Relaxed structures: Zr6TiGeO16

Biaxial strain was applied to Zr6TiGeO16 in the (001) plane. Positive strain is tensile. Indices refer to the conventional cell of the ordered crystal (C2). The atoms and the rest of the lattice relaxed, so that the only stress is the imposed one.

Zr6TiGeO16 (C2), -1.2% biaxial strain in the (001) plane, relaxed in r2SCAN (VASP):
{"group": "C2", "cell": {"a": 11.492, "b": 4.972, "c": 10.128, "beta": 114.49}, "sites": [["Ge", "2a", 0, 0.005, 0], ["O", "4c", 0.0886, 0.7899, 0.9356], ["O", "4c", 0.0902, 0.2283, 0.6527], ["O", "4c", 0.0902, 0.2192, 0.1477], ["O", "4c", 0.0931, 0.772, 0.436], ["O", "4c", 0.1552, 0.7123, 0.7235], ["O", "4c", 0.1562, 0.2867, 0.4273], ["O", "4c", 0.16, 0.699, 0.2293], ["O", "4c", 0.1605, 0.3082, 0.9263], ["Ti", "2b", 0, 0.9999, 0.5], ["Zr", "4c", 0.0006, 0.501, 0.2495], ["Zr", "4c", 0.2453, 0.4874, 0.6212], ["Zr", "4c", 0.2492, 0.4936, 0.1228]]}

Zr6TiGeO16 (C2), -1.2% biaxial strain in the (001) plane, relaxed in PBE (VASP):
{"group": "C2", "cell": {"a": 11.593, "b": 5.0, "c": 10.189, "beta": 114.29}, "sites": [["Ge", "2a", 0, 0.0053, 0], ["O", "4c", 0.0881, 0.7886, 0.9345], ["O", "4c", 0.0888, 0.2301, 0.6513], ["O", "4c", 0.0895, 0.2218, 0.1475], ["O", "4c", 0.0917, 0.7725, 0.4347], ["O", "4c", 0.1565, 0.7112, 0.7245], ["O", "4c", 0.158, 0.2881, 0.4272], ["O", "4c", 0.161, 0.699, 0.2298], ["O", "4c", 0.1613, 0.3073, 0.9261], ["Ti", "2b", 0, 0.0002, 0.5], ["Zr", "4c", 0.0007, 0.5013, 0.2497], ["Zr", "4c", 0.2451, 0.4859, 0.6209], ["Zr", "4c", 0.2487, 0.4916, 0.1222]]}

Zr6TiGeO16 (C2), -2.4% biaxial strain in the (001) plane, relaxed in r2SCAN (VASP):
{"group": "C2", "cell": {"a": 11.353, "b": 4.912, "c": 10.203, "beta": 113.14}, "sites": [["Ge", "2a", 0, 0.0075, 0], ["O", "4c", 0.0885, 0.2257, 0.1433], ["O", "4c", 0.0891, 0.2315, 0.6495], ["O", "4c", 0.0891, 0.7891, 0.9353], ["O", "4c", 0.0938, 0.7694, 0.4363], ["O", "4c", 0.1557, 0.7154, 0.7227], ["O", "4c", 0.1559, 0.2851, 0.4246], ["O", "4c", 0.1597, 0.7039, 0.228], ["O", "4c", 0.1614, 0.3088, 0.9233], ["Ti", "2b", 0, 0.0022, 0.5], ["Zr", "4c", 0.0002, 0.5025, 0.2492], ["Zr", "4c", 0.2428, 0.4785, 0.6177], ["Zr", "4c", 0.2467, 0.4852, 0.1198]]}

Zr6TiGeO16 (C2), -2.4% biaxial strain in the (001) plane, relaxed in PBE (VASP):
{"group": "C2", "cell": {"a": 11.453, "b": 4.94, "c": 10.269, "beta": 112.88}, "sites": [["Ge", "2a", 0, 0.0077, 0], ["O", "4c", 0.0873, 0.2344, 0.6476], ["O", "4c", 0.0876, 0.2284, 0.1429], ["O", "4c", 0.0887, 0.7875, 0.9344], ["O", "4c", 0.0925, 0.7702, 0.435], ["O", "4c", 0.1569, 0.7145, 0.7239], ["O", "4c", 0.1579, 0.2865, 0.4244], ["O", "4c", 0.1608, 0.7035, 0.2286], ["O", "4c", 0.1622, 0.3072, 0.9231], ["Ti", "2b", 0, 0.0026, 0.5], ["Zr", "4c", 0.0003, 0.5031, 0.2495], ["Zr", "4c", 0.2424, 0.4767, 0.6173], ["Zr", "4c", 0.2459, 0.4827, 0.1189]]}

Zr6TiGeO16 (C2), -3.6% biaxial strain in the (001) plane, relaxed in r2SCAN (VASP):
{"group": "C2", "cell": {"a": 11.215, "b": 4.852, "c": 10.288, "beta": 111.91}, "sites": [["Ge", "2a", 0, 0.0093, 0], ["O", "4c", 0.0864, 0.2301, 0.14], ["O", "4c", 0.088, 0.2329, 0.6475], ["O", "4c", 0.09, 0.7874, 0.9358], ["O", "4c", 0.0944, 0.7664, 0.4371], ["O", "4c", 0.1555, 0.284, 0.4228], ["O", "4c", 0.1567, 0.7181, 0.7228], ["O", "4c", 0.1594, 0.7085, 0.2274], ["O", "4c", 0.1622, 0.3098, 0.9212], ["Ti", "2b", 0, 0.0048, 0.5], ["Zr", "4c", 0.0003, 0.5042, 0.7511], ["Zr", "4c", 0.2411, 0.472, 0.6148], ["Zr", "4c", 0.2446, 0.4794, 0.1173]]}

Zr6TiGeO16 (C2), -3.6% biaxial strain in the (001) plane, relaxed in PBE (VASP):
{"group": "C2", "cell": {"a": 11.313, "b": 4.879, "c": 10.355, "beta": 111.67}, "sites": [["Ge", "2a", 0, 0.0095, 0], ["O", "4c", 0.0856, 0.2322, 0.1399], ["O", "4c", 0.0862, 0.236, 0.6457], ["O", "4c", 0.0896, 0.7857, 0.9351], ["O", "4c", 0.0932, 0.7677, 0.4358], ["O", "4c", 0.1577, 0.2857, 0.4228], ["O", "4c", 0.1577, 0.7172, 0.724], ["O", "4c", 0.1605, 0.7075, 0.2281], ["O", "4c", 0.1629, 0.3079, 0.9211], ["Ti", "2b", 0, 0.0052, 0.5], ["Zr", "4c", 0.0002, 0.5051, 0.7508], ["Zr", "4c", 0.2409, 0.4705, 0.6147], ["Zr", "4c", 0.244, 0.4771, 0.1164]]}

Zr6TiGeO16 (C2), -3.6% biaxial strain in the (001) plane, other dimensions held, relaxed in r2SCAN (VASP):
{"group": "C2", "cell": {"a": 11.213, "b": 4.852, "c": 9.999, "beta": 114.92}, "sites": [["Ge", "2a", 0, 0.0044, 0], ["O", "4c", 0.0923, 0.7876, 0.9385], ["O", "4c", 0.0938, 0.2162, 0.1509], ["O", "4c", 0.0949, 0.226, 0.6567], ["O", "4c", 0.0974, 0.771, 0.4388], ["O", "4c", 0.1508, 0.2823, 0.4283], ["O", "4c", 0.1511, 0.7179, 0.7192], ["O", "4c", 0.1558, 0.7033, 0.226], ["O", "4c", 0.1566, 0.305, 0.9272], ["Ti", "2b", 0, 0.0008, 0.5], ["Zr", "4c", 0.0003, 0.5009, 0.2496], ["Zr", "4c", 0.2459, 0.4904, 0.6215], ["Zr", "4c", 0.2491, 0.4967, 0.1234]]}

Zr6TiGeO16 (C2), -3.6% biaxial strain in the (001) plane, other dimensions held, relaxed in PBE (VASP):
{"group": "C2", "cell": {"a": 11.311, "b": 4.879, "c": 10.057, "beta": 114.91}, "sites": [["Ge", "2a", 0, 0.0041, 0], ["O", "4c", 0.092, 0.7863, 0.9379], ["O", "4c", 0.0934, 0.2179, 0.1509], ["O", "4c", 0.0938, 0.2267, 0.6557], ["O", "4c", 0.0965, 0.7715, 0.4381], ["O", "4c", 0.1521, 0.7165, 0.7203], ["O", "4c", 0.1523, 0.2842, 0.4279], ["O", "4c", 0.1566, 0.703, 0.2265], ["O", "4c", 0.1572, 0.3046, 0.927], ["Ti", "2b", 0, 0.0002, 0.5], ["Zr", "4c", 0.0003, 0.5009, 0.2497], ["Zr", "4c", 0.2456, 0.4901, 0.6214], ["Zr", "4c", 0.2488, 0.4961, 0.1231]]}
